Relaxed structures: CrRh3

In CrRh3, a fraction x of the Rh atoms was replaced by Ni. Every composition used one cell of 8 atoms with 6 of these sites, and the atoms and the lattice relaxed.

CrRh3 (Pm-3m), spin-polarized, relaxed in OFR2 (VASP):
{"group": "Pm-3m", "cell": {"a": 3.75}, "sites": [["Cr", "1a", 0, 0, 0], ["Rh", "3c", 0, 0.5, 0.5]]}

CrNiRh2 (P4/mmm), spin-polarized, relaxed in r2SCAN (VASP) (doubtful):
{"group": "P4/mmm", "cell": {"a": 3.771, "c": 3.631}, "sites": [["Cr", "1a", 0, 0, 0], ["Ni", "1c", 0.5, 0.5, 0], ["Rh", "2e", 0, 0.5, 0.5]]}

CrNi3 (Pm-3m), spin-polarized, relaxed in r2SCAN (VASP):
{"group": "Pm-3m", "cell": {"a": 3.531}, "sites": [["Cr", "1a", 0, 0, 0], ["Ni", "3c", 0, 0.5, 0.5]]}

CrNi3 (Pm-3m), spin-polarized, relaxed in OFR2 (VASP):
{"group": "Pm-3m", "cell": {"a": 3.501}, "sites": [["Cr", "1a", 0, 0, 0], ["Ni", "3c", 0, 0.5, 0.5]]}
